Co4CuRuAl2 (Cmmm)

Co4CuRuAl2 was derived from Co4PtNiAl2 (Cmmm; itself made from Co2NiAl by substitution) by replacing Pt by Cu, then replacing Ni by Ru.

The geometry is from PBEsol (VASP, 500 eV cutoff) under symmetry constraints.

Computing times, on virtual CPUs of a shared Intel Xeon server
Method | k-points | One run
PBEsol (VASP) | 9×9×7 | not given
PBEsol+DMFT (w2dynamics) | 10×10×8 | 13 min on 8 CPUs
One run is the wall time to compute the 8-atom cell from scratch, at fixed geometry with those k-points, plus any analysis of its bands, orbitals and charges, which differs between methods. DMFT's k-points and times are for primitive cells, which can have fewer atoms, and one run covers its bands and all the iterations of its loop.

The anisotropy is the energy with the spins across an axis, as a mean over such directions, less that with them along it. Here that axis is the orthorhombic axis of 6.92 Å. It is the spin-orbit part alone, with no dipolar or shape energy, for a perfectly ordered crystal at 0 K, from the magnetic force theorem on a finer k-mesh than the one listed (in the first method, 16×16×13). In tests on 17 metals, PBEsol gave the measured sign for 16, but came within a factor of two for only 10. Bulk Co4CuRuAl2 was computed with parallel spins. At its relaxed geometry under PBEsol, the lower of two antiparallel starts ends within 15 meV per magnetic atom, so the true order is left open.

The crystal is orthorhombic (Cmmm). Its primitive cell in JSON:
{"lattice_angstrom": [[2.5796, -3.4592, 0.0], [2.5796, 3.4592, 0.0], [0.0, 0.0, 5.1258]], "species": ["Al", "Al", "Co", "Co", "Co", "Co", "Ru", "Cu"], "fractional": [[0.0, 0.0, 0.0], [0.5, 0.5, 0.5], [0.0, 0.5, 0.2506], [0.5, 0.0, 0.2506], [0.5, 0.0, 0.7494], [0.0, 0.5, 0.7494], [0.5, 0.5, 0.0], [0.0, 0.0, 0.5]]}

Property | PBEsol
Formation energy (eV/atom) | −0.142
Spin moment per atom (μB) | 0.34
Volume per atom (Å³) | 11.43
Magnetocrystalline anisotropy (positive for an easy axis), in meV/atom | −0.069

It has no band gap in PBEsol, and the states at the Fermi level are mainly Co d. Dynamical mean-field theory (PBEsol+DMFT in w2dynamics; U = 7.3 eV and J = 0.88 eV on Co d; U = 4.7 eV and J = 0.62 eV on Ru d) describes the paramagnet at 600 K. Such results depend on U and J. The paramagnet is a Fermi liquid. It has a mass enhancement of 1.7 and no large unscreened d moment.